Crystal record: Zr2PbP (P63/mmc)

Zr2PbP was derived from Zr2SbP (P63/mmc) by replacing Sb by Pb.

How was it computed?
The geometry is from r2SCAN (VASP, 450 eV cutoff) under symmetry constraints. Single-point runs followed with the hybrid HSE06 (VASP). Values from PBEsol (GPAW) and the machine-learned potential PET-OMat-S follow a separate relaxation.

Computing times, on virtual CPUs of a shared Intel Xeon server
Method | k-points | One run
r2SCAN (VASP) | 11×11×3 | not given
r2SCAN (GPAW) | 11×11×3 | 2.1 min on 8 CPUs
PBEsol (GPAW) | 11×11×3 | 2 min on 2 CPUs
LAK (VASP) | 11×11×3 | not given
HSE06 (VASP) | 12×12×4 | not given
PET-OMat-S | n/a | under 1 s on 1 CPU
One run is the wall time to compute the 8-atom cell from scratch, at fixed geometry with those k-points, plus any analysis of its bands, orbitals and charges, which differs between methods. HSE06 (VASP) takes its exact exchange from every second k-point along each axis.

The formation energy's elemental references include orthorhombic P. HSE06 tends to make a metal's bands too wide and its moments too large, so a GGA is often nearer to measurement. The density of states is a broadened average over interpolated bands, and can be 20% or more from the value at the Fermi level itself.

Where are the atoms?
data_Zr2PbP
_symmetry_space_group_name_H-M 'P63/mmc'
_symmetry_Int_Tables_number 194
_cell_length_a 3.716
_cell_length_b 3.716
_cell_length_c 14.615
_cell_angle_alpha 90
_cell_angle_beta 90
_cell_angle_gamma 120
loop_
_atom_site_label
_atom_site_fract_x
_atom_site_fract_y
_atom_site_fract_z
P1 0 0 0
Zr1 0.6667 0.3333 0.0962
Pb1 0.3333 0.6667 0.25

What does the calculation predict?
Method | Formation energy (eV/atom) | Volume per atom (Å³) | Bulk modulus (GPa) | Density of states at E_F (states/eV per atom)
r2SCAN | −0.991 | 21.85 | n/a | 0.72
HSE06 | n/a | n/a | n/a | 0.61
PBEsol | −0.962 | 21.12 | n/a | 0.69
PET-OMat-S | −0.881 | 21.91 | 93 | n/a

It has no band gap in r2SCAN, and the states at the Fermi level are mainly Zr d. It has none in HSE06 either.

What is known of its stability?
At 0 K, PET-OMat-S finds no imaginary vibration in a supercell of 32 atoms.